Relaxed structures from a DFT study of vanadium (V, which isn't a vacancy) on In's site in ZnInGaO4 (R3m)

They can include metastable forms and reference structures, such as a clean host or a free molecule. Learned potentials proposed many of the starting structures, and made any amorphous part.

A periodic cell (Ga9In8O36VZn9, charge +1, net moment 1 μB), relaxed in HSE06:
63
Lattice="-4.966 -8.6013 0 4.966 -8.6013 0 -1.6553 -4.7785 8.5883" pbc="T T T"
Zn -4.965 -8.604 0.003
O 0.02 -15.26 0.525
O -3.287 -9.571 0.544
O 3.292 -9.589 0.529
O -1.652 -12.427 0.552
O 1.671 -12.434 0.598
O 0.002 -9.558 0.552
O -1.677 -6.678 0.563
O 1.657 -6.691 0.557
O -0.018 -3.809 0.564
O 0.001 -17.205 2.379
Ga 0.006 -15.318 2.511
Ga -1.645 -12.427 2.518
Ga 1.655 -12.425 2.541
O 0.003 -11.469 2.506
Ga 0.005 -9.563 2.52
Ga 3.332 -9.55 2.514
Ga -3.323 -9.549 2.513
Ga -1.664 -6.691 2.535
Ga 1.665 -6.695 2.532
O 0.002 -5.733 2.538
Ga -0.002 -3.812 2.534
O -1.631 -14.351 2.552
O 1.637 -14.351 2.593
O -3.306 -11.459 2.562
O 3.313 -11.449 2.591
O -1.661 -8.607 2.559
O 1.677 -8.612 2.551
O -1.486 -18.049 4.514
O -0.007 -15.516 4.518
O -3.296 -15.297 4.508
O -4.963 -12.402 4.518
O -1.642 -12.432 4.476
O 1.648 -12.426 4.489
O 0.007 -9.564 4.478
O -3.463 -9.465 4.503
O -1.666 -6.697 4.515
In -1.643 -14.356 5.526
In 1.645 -14.351 5.521
In -3.301 -11.451 5.501
In -0.001 -11.468 5.542
In 3.31 -11.451 5.511
In -1.668 -8.61 5.51
In 1.678 -8.602 5.523
V 0.003 -17.209 5.573
In 0 -5.732 5.581
O -4.961 -10.265 6.533
O -3.499 -7.76 6.541
O -1.482 -16.347 6.565
O -3.296 -13.361 6.591
O -0.001 -13.414 6.566
O -1.683 -10.499 6.579
O 1.682 -10.498 6.567
O -0.003 -7.663 6.591
O -1.669 -4.765 6.598
Zn 0.001 -19.082 8.548
Zn 1.63 -16.262 8.545
Zn -1.63 -16.261 8.576
Zn -3.307 -13.375 8.569
Zn 0.001 -13.388 8.56
Zn -1.664 -10.507 8.582
Zn 1.662 -10.512 8.56
Zn 0 -7.651 8.569

A periodic cell (Ga9In8O36VZn9, net moment 2 μB), relaxed in HSE06:
63
Lattice="-4.966 -8.6013 0 4.966 -8.6013 0 -1.6553 -4.7785 8.5883" pbc="T T T"
Zn -4.963 -8.603 0.012
O 0.016 -15.269 0.547
O 3.299 -9.582 0.547
O -1.65 -12.427 0.558
O 1.663 -12.429 0.582
O -3.291 -9.569 0.558
O 0.005 -9.561 0.558
O -1.674 -6.682 0.557
O 1.658 -6.692 0.559
O -0.016 -3.811 0.557
O 0.005 -17.205 2.425
Ga 0.006 -15.303 2.535
O -1.642 -14.345 2.531
Ga -1.649 -12.428 2.526
Ga 1.657 -12.424 2.534
O -3.309 -11.472 2.53
O 0.002 -11.469 2.517
Ga -3.31 -9.557 2.536
Ga 0.007 -9.56 2.526
Ga 3.324 -9.556 2.535
O -1.65 -8.6 2.529
O 1.67 -8.607 2.531
Ga -1.66 -6.688 2.528
Ga 1.66 -6.692 2.531
O 0 -5.734 2.506
Ga -0.003 -3.819 2.528
O 1.649 -14.342 2.564
O 3.313 -11.459 2.563
O -1.556 -18.089 4.501
O -0.01 -15.412 4.501
O -3.316 -15.288 4.486
O -4.965 -12.425 4.492
O -1.652 -12.431 4.48
O 1.657 -12.425 4.487
O 0.007 -9.557 4.48
O -3.383 -9.515 4.484
O -1.654 -6.69 4.492
V 0.002 -17.204 5.537
In -1.644 -14.36 5.54
In 1.644 -14.358 5.532
In 0.001 -11.469 5.543
In -3.315 -11.447 5.529
In 3.324 -11.447 5.532
In -1.676 -8.607 5.53
In 1.682 -8.598 5.539
In -0.002 -5.732 5.572
O -4.956 -10.388 6.548
O -3.413 -7.715 6.548
O -1.579 -16.29 6.573
O -3.303 -13.369 6.598
O 0.003 -13.392 6.587
O -1.659 -10.51 6.595
O 1.668 -10.507 6.587
O -0.005 -7.656 6.598
O -1.665 -4.772 6.607
Zn -0.003 -19.093 8.529
Zn 1.635 -16.255 8.53
Zn -1.642 -16.255 8.551
Zn -3.307 -13.378 8.574
Zn 0.005 -13.387 8.569
Zn -1.662 -10.509 8.581
Zn 1.663 -10.514 8.569
Zn 0 -7.65 8.574

A periodic cell (Ga9In8O36VZn9, charge -2, net moment 4 μB), relaxed in HSE06:
63
Lattice="-4.966 -8.6013 0 4.966 -8.6013 0 -1.6553 -4.7785 8.5883" pbc="T T T"
Zn -0.002 -17.202 0.014
O 0.008 -15.277 0.564
O -1.648 -12.423 0.558
O 1.658 -12.426 0.568
O -3.298 -9.565 0.559
O 0.002 -9.565 0.558
O 3.302 -9.572 0.564
O -1.663 -6.69 0.552
O 1.66 -6.694 0.554
O -0.004 -3.817 0.552
O 0.003 -17.204 2.448
O -1.656 -14.335 2.505
O 1.662 -14.335 2.522
Ga -1.652 -12.424 2.531
Ga 1.66 -12.426 2.53
O -3.31 -11.474 2.505
O 0.003 -11.47 2.518
O 3.314 -11.473 2.522
Ga 0.002 -9.559 2.531
O -1.649 -8.599 2.504
O 1.655 -8.6 2.505
Ga -1.655 -6.688 2.524
Ga 1.656 -6.69 2.527
O 0.002 -5.734 2.476
Ga -0.001 -3.823 2.524
Ga 0.006 -15.295 2.555
Ga -3.312 -9.556 2.554
Ga 3.318 -9.559 2.556
O -1.646 -18.152 4.478
O -3.323 -15.284 4.468
O 0 -15.301 4.477
O -4.962 -12.443 4.47
O -1.656 -12.426 4.48
O 1.659 -12.425 4.485
O -3.315 -9.554 4.475
O 0.002 -9.555 4.48
O -1.637 -6.683 4.47
V 0.001 -17.203 5.546
In -1.642 -14.36 5.545
In 1.646 -14.359 5.547
In -3.323 -11.446 5.546
In 3.327 -11.447 5.547
In -1.68 -8.601 5.545
In 1.684 -8.6 5.545
In 0.001 -11.468 5.551
In 0 -5.733 5.568
O -1.658 -16.244 6.59
O -3.304 -13.377 6.601
O -0.001 -13.375 6.607
O -4.964 -10.516 6.586
O -1.65 -10.515 6.609
O 1.651 -10.513 6.607
O 0.002 -7.651 6.601
O -3.306 -7.644 6.586
O -1.659 -4.775 6.614
Zn -0.004 -19.104 8.533
Zn -1.644 -16.254 8.537
Zn 1.644 -16.249 8.533
Zn -3.301 -19.115 8.577
Zn -3.309 -13.383 8.572
Zn 0.005 -13.389 8.577
Zn -1.657 -10.512 8.581
Zn 0.003 -7.646 8.572

A periodic cell (Ga9In8O36VZn9, charge -2, net moment 2 μB), relaxed in HSE06:
63
Lattice="-4.966 -8.6013 0 4.966 -8.6013 0 -1.6553 -4.7785 8.5883" pbc="T T T"
Zn -4.964 -8.603 0.015
O 0.02 -15.263 0.537
O -1.645 -12.424 0.55
O -3.285 -9.573 0.544
O 0.004 -9.568 0.549
O 3.295 -9.589 0.537
O 1.665 -12.431 0.586
O -1.674 -6.684 0.557
O 1.66 -6.694 0.554
O -0.015 -3.811 0.557
O 0.002 -17.203 2.386
Ga 0.005 -15.307 2.53
O -1.643 -14.341 2.521
Ga -1.648 -12.424 2.525
Ga 1.655 -12.424 2.542
O -3.308 -11.464 2.529
O 0.001 -11.468 2.52
Ga -3.318 -9.552 2.528
Ga 0.004 -9.563 2.525
Ga 3.327 -9.553 2.529
O -1.657 -8.604 2.527
O 1.667 -8.609 2.522
Ga -1.664 -6.686 2.532
Ga 1.658 -6.691 2.532
O -0.003 -5.731 2.497
Ga -0.006 -3.816 2.532
O 1.643 -14.339 2.569
O 3.308 -11.455 2.567
O -1.546 -18.083 4.489
O -0.01 -15.424 4.489
O -3.313 -15.289 4.489
O -4.964 -12.425 4.495
O -1.652 -12.428 4.481
O 1.656 -12.424 4.494
O 0.005 -9.557 4.481
O -3.404 -9.502 4.481
O -1.652 -6.69 4.495
V -0.001 -17.201 5.538
In -1.643 -14.358 5.548
In 1.645 -14.36 5.543
In -3.318 -11.447 5.537
In 3.327 -11.446 5.544
In -1.677 -8.604 5.539
In 1.681 -8.599 5.547
In 0.003 -11.47 5.56
In -0.003 -5.731 5.586
O -1.554 -16.305 6.569
O -3.299 -13.369 6.603
O 0.003 -13.4 6.589
O -1.664 -10.507 6.598
O 1.674 -10.504 6.589
O -4.954 -10.376 6.559
O -3.421 -7.722 6.559
O -0.002 -7.659 6.603
O -1.663 -4.773 6.618
Zn 0 -19.09 8.527
Zn -1.632 -16.261 8.546
Zn 1.634 -16.26 8.528
Zn -3.305 -13.378 8.574
Zn 0.005 -13.388 8.567
Zn -1.661 -10.51 8.582
Zn 1.664 -10.515 8.568
Zn 0.001 -7.652 8.574

A periodic cell (Ga9In8O36VZn9, charge +2), relaxed in DD-RSH-CAM:
63
Lattice="-4.966 -8.6013 0 4.966 -8.6013 0 -1.6553 -4.7785 8.5883" pbc="T T T"
Zn 1.659 -14.325 0.094
Zn 0.018 -11.479 0.144
Zn 3.303 -11.477 0.086
O 0.006 -15.264 0.544
O -1.662 -12.435 0.545
O -3.288 -9.57 0.54
O 3.291 -9.577 0.543
O 0.006 -9.546 0.546
O 1.678 -12.437 0.621
O -1.655 -6.68 0.577
O 1.654 -6.69 0.561
O -0.009 -3.828 0.576
O 0.004 -17.205 2.386
O -0.002 -11.467 2.448
Ga -0.003 -15.33 2.537
Ga -1.655 -12.427 2.495
Ga 0.002 -9.556 2.496
Ga -3.328 -9.547 2.515
Ga 3.345 -9.534 2.535
Ga -1.654 -6.699 2.542
Ga 1.667 -6.697 2.521
Ga 0.008 -3.818 2.541
O -1.639 -14.351 2.566
O 1.642 -14.357 2.571
Ga 1.653 -12.422 2.551
O -3.311 -11.462 2.555
O 3.323 -11.444 2.575
O -1.661 -8.604 2.556
O 1.678 -8.608 2.568
O 0.008 -5.738 2.589
O -1.62 -12.403 4.436
O -0.001 -9.598 4.437
O -1.49 -18.054 4.54
O -0.008 -15.48 4.536
O -3.266 -15.318 4.535
O -4.968 -12.377 4.536
O 1.628 -12.409 4.46
O -3.445 -9.481 4.509
O -1.696 -6.711 4.535
In -1.629 -14.302 5.425
In -3.274 -11.446 5.425
In -1.659 -8.643 5.427
In 1.639 -8.639 5.426
In 1.627 -14.323 5.457
In -0.004 -11.466 5.545
In 3.284 -11.453 5.455
In -0.002 -5.732 5.588
V -0.022 -17.193 5.804
O -3.278 -13.352 6.547
O -0.005 -13.416 6.534
O -1.686 -10.495 6.545
O 1.686 -10.489 6.533
O -0.007 -7.685 6.547
O -1.332 -16.431 6.586
O -4.959 -10.147 6.566
O -3.619 -7.83 6.559
O -1.689 -4.759 6.566
Zn -3.311 -13.372 8.544
Zn 0.007 -13.381 8.546
Zn 1.66 -10.518 8.547
Zn -0.007 -7.649 8.544
Zn -1.659 -10.511 8.563
Zn -1.656 -4.778 8.585

A periodic cell (Ga9In8O36VZn9, charge +1, net moment 1 μB), relaxed in DD-RSH-CAM:
63
Lattice="-4.966 -8.6013 0 4.966 -8.6013 0 -1.6553 -4.7785 8.5883" pbc="T T T"
Zn -4.965 -8.603 0.009
O 0.022 -15.259 0.537
O 3.292 -9.591 0.539
O -1.653 -12.427 0.564
O 1.672 -12.434 0.609
O -3.286 -9.571 0.555
O 0.002 -9.558 0.563
O -1.678 -6.68 0.573
O 1.658 -6.691 0.567
O -0.017 -3.808 0.574
O 0.001 -17.205 2.382
Ga 0.006 -15.317 2.514
Ga -1.645 -12.426 2.521
Ga 1.655 -12.425 2.544
O 0.003 -11.469 2.507
Ga 0.005 -9.564 2.522
Ga 3.332 -9.55 2.515
Ga -3.324 -9.549 2.515
Ga -1.663 -6.691 2.537
Ga 1.666 -6.695 2.534
O 0.003 -5.734 2.537
Ga -0.002 -3.814 2.536
O -1.631 -14.35 2.554
O 1.638 -14.351 2.596
O -3.307 -11.459 2.565
O 3.314 -11.449 2.596
O -1.662 -8.607 2.563
O 1.677 -8.613 2.554
O -1.48 -18.047 4.512
O -0.007 -15.516 4.516
O -3.293 -15.3 4.506
O -4.964 -12.403 4.514
O -1.645 -12.429 4.476
O 1.651 -12.426 4.488
O 0.005 -9.563 4.477
O -3.47 -9.463 4.503
O -1.667 -6.697 4.513
In -1.642 -14.354 5.524
In 1.643 -14.351 5.517
In -3.305 -11.453 5.501
In 0 -11.468 5.537
In 3.312 -11.451 5.51
In -1.669 -8.609 5.509
In 1.678 -8.604 5.521
V 0.001 -17.206 5.566
In 0.001 -5.732 5.574
O -1.478 -16.349 6.549
O -4.962 -10.261 6.517
O -3.506 -7.762 6.525
O -3.297 -13.364 6.579
O 0 -13.411 6.554
O -1.682 -10.499 6.564
O 1.681 -10.499 6.555
O -0.002 -7.662 6.579
O -1.668 -4.767 6.586
Zn 0.001 -19.08 8.549
Zn 1.629 -16.264 8.547
Zn -1.629 -16.262 8.581
Zn -3.307 -13.376 8.572
Zn 0.002 -13.389 8.563
Zn -1.665 -10.507 8.585
Zn 1.664 -10.511 8.563
Zn 0 -7.651 8.571

A periodic cell (Ga9In8O36VZn9, net moment 2 μB), relaxed in DD-RSH-CAM:
63
Lattice="-4.966 -8.6013 0 4.966 -8.6013 0 -1.6553 -4.7785 8.5883" pbc="T T T"
Zn 0 -17.203 0.018
O 0.013 -15.271 0.56
O -1.649 -12.425 0.568
O 1.663 -12.429 0.588
O -3.296 -9.566 0.57
O 0.004 -9.563 0.568
O 3.3 -9.578 0.56
O -1.668 -6.686 0.568
O 1.66 -6.693 0.569
O -0.01 -3.815 0.568
O 0 -17.202 2.443
Ga 0.007 -15.298 2.539
O -1.644 -14.341 2.527
Ga -1.65 -12.425 2.529
Ga 1.659 -12.425 2.537
O -3.309 -11.469 2.526
O 0.004 -11.47 2.516
Ga -3.315 -9.554 2.539
Ga 0.004 -9.561 2.53
Ga 3.32 -9.559 2.539
O -1.654 -8.602 2.526
O 1.666 -8.607 2.527
Ga -1.657 -6.69 2.532
Ga 1.662 -6.693 2.535
O 0.003 -5.735 2.508
Ga -0.001 -3.82 2.532
O 1.654 -14.342 2.553
O 3.316 -11.463 2.552
O -1.572 -18.108 4.498
O -0.002 -15.388 4.498
O -3.307 -15.293 4.486
O -4.962 -12.426 4.49
O -1.656 -12.428 4.479
O 1.657 -12.425 4.486
O 0.002 -9.555 4.479
O -3.388 -9.512 4.487
O -1.651 -6.693 4.49
V 0.001 -17.202 5.527
In -1.642 -14.356 5.53
In 1.645 -14.357 5.527
In -0.003 -11.466 5.533
In -3.318 -11.447 5.527
In 3.324 -11.448 5.528
In -1.678 -8.604 5.527
In 1.681 -8.602 5.53
In 0 -5.734 5.56
O -4.964 -10.407 6.545
O -3.4 -7.699 6.545
O -1.571 -16.295 6.557
O -3.303 -13.373 6.588
O 0 -13.387 6.577
O -1.664 -10.507 6.583
O 1.662 -10.507 6.577
O -0.001 -7.654 6.588
O -1.661 -4.774 6.595
Zn 0 -19.097 8.539
Zn 1.64 -16.255 8.539
Zn -3.302 -19.114 8.574
Zn -1.64 -16.256 8.556
Zn -3.309 -13.381 8.578
Zn 0.004 -13.387 8.574
Zn -1.659 -10.511 8.585
Zn 0.002 -7.646 8.578

A periodic cell (Ga9In8O36VZn9, charge -2, net moment 4 μB), relaxed in DD-RSH-CAM:
63
Lattice="-4.966 -8.6013 0 4.966 -8.6013 0 -1.6553 -4.7785 8.5883" pbc="T T T"
Zn -0.002 -17.202 0.019
O 0.006 -15.279 0.574
O -1.649 -12.424 0.569
O 1.658 -12.426 0.574
O -3.299 -9.564 0.57
O 0.003 -9.563 0.569
O 3.302 -9.569 0.574
O -1.66 -6.692 0.563
O 1.66 -6.693 0.564
O -0.002 -3.818 0.563
O 0.003 -17.204 2.458
O -1.658 -14.334 2.502
O 1.664 -14.335 2.517
Ga -1.653 -12.424 2.534
Ga 1.66 -12.427 2.532
O -3.31 -11.475 2.502
O 0.003 -11.47 2.516
O 3.315 -11.475 2.517
Ga 0.002 -9.559 2.534
O -1.649 -8.598 2.502
O 1.654 -8.599 2.502
Ga -1.654 -6.689 2.527
Ga 1.656 -6.69 2.53
O 0.002 -5.734 2.478
Ga 0 -3.824 2.527
Ga 0.005 -15.293 2.556
Ga -3.31 -9.557 2.555
Ga 3.315 -9.56 2.556
O -1.664 -18.162 4.471
O -3.321 -15.285 4.466
O 0 -15.281 4.471
O -4.962 -12.441 4.468
O -1.655 -12.426 4.477
O 1.657 -12.425 4.481
O -3.298 -9.564 4.469
O 0.002 -9.556 4.477
O -1.638 -6.685 4.468
V 0.001 -17.203 5.541
In -1.645 -14.357 5.54
In 1.648 -14.356 5.542
In 0 -11.468 5.544
In 3.325 -11.451 5.542
In -3.321 -11.449 5.541
In -1.676 -8.602 5.541
In 1.679 -8.599 5.54
In 0 -5.733 5.559
O -1.676 -16.234 6.587
O -3.307 -13.378 6.592
O -0.001 -13.375 6.597
O -4.964 -10.536 6.584
O -1.65 -10.515 6.6
O 1.651 -10.513 6.597
O -3.288 -7.634 6.584
O 0.001 -7.648 6.592
O -1.656 -4.777 6.604
Zn -1.647 -16.252 8.544
Zn -4.97 -10.507 8.541
Zn -3.318 -7.646 8.54
Zn -3.302 -19.115 8.581
Zn -3.309 -13.383 8.576
Zn 0.004 -13.387 8.581
Zn -1.656 -10.513 8.585
Zn 0.004 -7.645 8.576

A periodic cell (Ga9In8O36VZn9, charge -2, net moment 2 μB), relaxed in DD-RSH-CAM:
63
Lattice="-4.966 -8.6013 0 4.966 -8.6013 0 -1.6553 -4.7785 8.5883" pbc="T T T"
Zn 0.001 -17.203 0.018
O 0.018 -15.267 0.553
O -1.646 -12.423 0.562
O 1.665 -12.431 0.588
O -3.291 -9.569 0.563
O 0.004 -9.567 0.562
O 3.298 -9.585 0.554
O -1.672 -6.685 0.566
O 1.661 -6.694 0.566
O -0.013 -3.812 0.566
O -0.001 -17.202 2.413
Ga 0.005 -15.301 2.538
O -1.644 -14.34 2.521
Ga -1.649 -12.423 2.529
Ga 1.656 -12.424 2.54
O -3.31 -11.464 2.524
O 0.001 -11.468 2.513
Ga -3.317 -9.553 2.537
Ga 0.002 -9.562 2.529
Ga 3.321 -9.556 2.538
O -1.658 -8.603 2.523
O 1.665 -8.608 2.521
Ga -1.661 -6.688 2.534
Ga 1.66 -6.692 2.535
O -0.001 -5.733 2.505
Ga -0.004 -3.817 2.534
O 1.647 -14.339 2.555
O 3.31 -11.458 2.553
O -1.561 -18.098 4.493
O -0.004 -15.403 4.493
O -3.308 -15.292 4.487
O -4.962 -12.425 4.493
O -1.655 -12.428 4.478
O 1.656 -12.424 4.488
O 0.003 -9.554 4.477
O -3.398 -9.506 4.485
O -1.652 -6.692 4.493
V 0 -17.202 5.53
In -1.642 -14.357 5.539
In 1.645 -14.357 5.538
In -0.001 -11.467 5.545
In -3.316 -11.447 5.533
In 3.324 -11.448 5.538
In -1.676 -8.607 5.534
In 1.681 -8.601 5.538
In 0.001 -5.734 5.578
O -4.96 -10.395 6.546
O -3.408 -7.708 6.546
O -1.556 -16.304 6.558
O -3.298 -13.373 6.593
O 0 -13.394 6.579
O -1.665 -10.506 6.589
O 1.668 -10.504 6.58
O 0.001 -7.659 6.593
O -1.66 -4.774 6.604
Zn 0 -19.094 8.531
Zn 1.638 -16.257 8.532
Zn -1.635 -16.259 8.551
Zn -3.308 -13.38 8.577
Zn 0.004 -13.388 8.571
Zn -1.659 -10.511 8.587
Zn 1.664 -10.513 8.572
Zn 0.002 -7.649 8.577
